Relaxed structures: Rb2KAg3Sb2

In Rb2KAg3Sb2, one K atom in 4 was replaced by Na or Sr. All runs used one cell of 32 atoms, in which the atoms and the lattice relaxed.

Rb2KAg3Sb2 (R-3m), relaxed in r2SCAN (VASP):
{"group": "R-3m", "cell": {"a": 6.36, "c": 22.954}, "sites": [["Ag", "9d", 0, 0.5, 0.5], ["K", "3a", 0, 0, 0], ["Rb", "6c", 0, 0, 0.413], ["Sb", "6c", 0, 0, 0.2538]]}

Rb2KAg3Sb2 (R-3m), relaxed in PBEsol (VASP):
{"group": "R-3m", "cell": {"a": 6.269, "c": 22.646}, "sites": [["Ag", "9d", 0, 0.5, 0.5], ["K", "3a", 0, 0, 0], ["Rb", "6c", 0, 0, 0.4133], ["Sb", "6c", 0, 0, 0.2546]]}

Rb2KAg3Sb2 (R-3m), relaxed in N12 (VASP):
{"group": "R-3m", "cell": {"a": 6.343, "c": 22.812}, "sites": [["Ag", "9d", 0, 0.5, 0.5], ["K", "3a", 0, 0, 0], ["Rb", "6c", 0, 0, 0.4138], ["Sb", "6c", 0, 0, 0.2538]]}

Na substituting for K in Rb2KAg3Sb2 (R-3m), 1 in 4, relaxed in r2SCAN (VASP):
{"group": "R-3m", "cell": {"a": 12.678, "c": 22.933}, "sites": [["Ag", "18g", 0, 0.252, 0.5], ["Ag", "18h", 0.0832, 0.1664, 0.1672], ["K", "9e", 0, 0.5, 0], ["Na", "3a", 0, 0, 0], ["Rb", "6c", 0, 0, 0.4135], ["Rb", "18h", 0.0012, 0.5006, 0.5875], ["Sb", "6c", 0, 0, 0.2547], ["Sb", "18h", 0.0011, 0.5006, 0.746]]}

Na substituting for K in Rb2KAg3Sb2 (R-3m), 1 in 4, relaxed in PBEsol (VASP):
{"group": "R-3m", "cell": {"a": 12.491, "c": 22.626}, "sites": [["Ag", "18g", 0, 0.2517, 0.5], ["Ag", "18h", 0.0832, 0.1664, 0.1671], ["K", "9e", 0, 0.5, 0], ["Na", "3a", 0, 0, 0], ["Rb", "6c", 0, 0, 0.4137], ["Rb", "18h", 0.0013, 0.5007, 0.5872], ["Sb", "6c", 0, 0, 0.2554], ["Sb", "18h", 0.0009, 0.5005, 0.7451]]}

Na substituting for K in Rb2KAg3Sb2 (R-3m), 1 in 4, relaxed in N12 (VASP):
{"group": "R-3m", "cell": {"a": 12.638, "c": 22.791}, "sites": [["Ag", "18g", 0, 0.2518, 0.5], ["Ag", "18h", 0.0834, 0.1669, 0.1674], ["K", "9e", 0, 0.5, 0], ["Na", "3a", 0, 0, 0], ["Rb", "6c", 0, 0, 0.4141], ["Rb", "18h", 0.0021, 0.501, 0.5869], ["Sb", "6c", 0, 0, 0.2547], ["Sb", "18h", 0.0009, 0.5005, 0.7459]]}

Sr substituting for K in Rb2KAg3Sb2 (R-3m), 1 in 4, relaxed in r2SCAN (VASP):
{"group": "R-3m", "cell": {"a": 12.663, "c": 22.59}, "sites": [["Ag", "18g", 0, 0.2539, 0.5], ["Ag", "18h", 0.0808, 0.1615, 0.165], ["K", "9e", 0, 0.5, 0], ["Rb", "6c", 0, 0, 0.4146], ["Rb", "18h", 0.0063, 0.5031, 0.4149], ["Sb", "6c", 0, 0, 0.2563], ["Sb", "18h", 0.0045, 0.5023, 0.7442], ["Sr", "3a", 0, 0, 0]]}

Sr substituting for K in Rb2KAg3Sb2 (R-3m), 1 in 4, relaxed in PBEsol (VASP):
{"group": "R-3m", "cell": {"a": 12.478, "c": 22.28}, "sites": [["Ag", "18g", 0, 0.2537, 0.5], ["Ag", "18h", 0.0814, 0.1629, 0.1653], ["K", "9e", 0, 0.5, 0], ["Rb", "6c", 0, 0, 0.4148], ["Rb", "18h", 0.0057, 0.5029, 0.4152], ["Sb", "6c", 0, 0, 0.2568], ["Sb", "18h", 0.0039, 0.502, 0.7432], ["Sr", "3a", 0, 0, 0]]}

Sr substituting for K in Rb2KAg3Sb2 (R-3m), 1 in 4, relaxed in N12 (VASP):
{"group": "R-3m", "cell": {"a": 12.631, "c": 22.473}, "sites": [["Ag", "18g", 0, 0.2522, 0.5], ["Ag", "18h", 0.0821, 0.1642, 0.1652], ["K", "9e", 0, 0.5, 0], ["Rb", "6c", 0, 0, 0.4143], ["Rb", "18h", 0.0042, 0.5021, 0.4154], ["Sb", "6c", 0, 0, 0.2549], ["Sb", "18h", 0.0026, 0.5013, 0.7438], ["Sr", "3a", 0, 0, 0]]}
